Computed properties of Ni5InAs (P4/mmm)

This crystal was built from Ni5AlAs (P4/mmm) by replacing Al by Mg, then replacing Mg by In.

How was it computed?
We optimised the atoms and lattice with plane-wave r2SCAN in VASP, keeping the symmetry. We then ran the hybrid HSE06 (VASP) on the result. For comparison we relaxed it with the machine-learned potential SevenNet-0.

Computing times, on virtual CPUs of a shared Intel Xeon server
Method | k-points | One run
r2SCAN (VASP) | 11×11×6 | not given
r2SCAN (GPAW) | 11×11×6 | 9.6 min on 8 CPUs
LAK (VASP) | 11×11×6 | not given
rMS-RPBEl (VASP) | 11×11×6 | not given
HSE06 (VASP) | 10×10×6 | not given
SevenNet-0 | n/a | under 1 s on 1 CPU
PBEsol+DMFT (w2dynamics) | 12×12×8 | not given
One run is the wall time to compute the 7-atom cell from scratch, at fixed geometry with those k-points, plus any analysis of its bands, orbitals and charges, which differs between methods. HSE06 (VASP) takes its exact exchange from every second k-point along each axis. DMFT's k-points and times are for primitive cells, which can have fewer atoms, and one run covers its bands and all the iterations of its loop.

The properties listed below are for a state with no moment on Ni. HSE06 tends to make a metal's bands too wide and its moments too large, so a GGA is often nearer to measurement. The density of states is a broadened average over interpolated bands, and can be 20% or more from the value at the Fermi level itself.

What does the calculation predict?
Property | r2SCAN | HSE06 | SevenNet-0
Formation energy (eV/atom) | −0.186 | n/a | −0.173
Volume per atom (Å³) | 12.82 | n/a | 13.20
Bulk modulus (GPa) | n/a | n/a | 160
Density of states at E_F (states/eV per atom) | 0.21 | 0.12 | n/a

It has no band gap in r2SCAN, and the states at the Fermi level are mainly Ni d. It has none in HSE06 either. Dynamical mean-field theory (PBEsol+DMFT in w2dynamics; U = 8.5 eV and J = 0.93 eV on Ni d; a static U of 2 eV on As p) describes the paramagnet at 600 K. Such results depend on U and J, and some true Mott insulators stay metals. The paramagnet is a Fermi liquid. It has a mass enhancement of 1.4 and no large unscreened d moment.

What is known of its stability?
At 0 K, SevenNet-0 finds no imaginary vibration in a supercell of 56 atoms.

Where are the atoms?
The crystal is tetragonal (P4/mmm). Its primitive cell in POSCAR format:
Ni5InAs
1.0
3.7238 0 0
0 3.7238 0
0 0 6.4717
In Ni As
1 5 1
Direct
0.5 0.5 0
0 0 0
0 0.5 0.287
0 0.5 0.713
0.5 0 0.287
0.5 0 0.713
0 0 0.5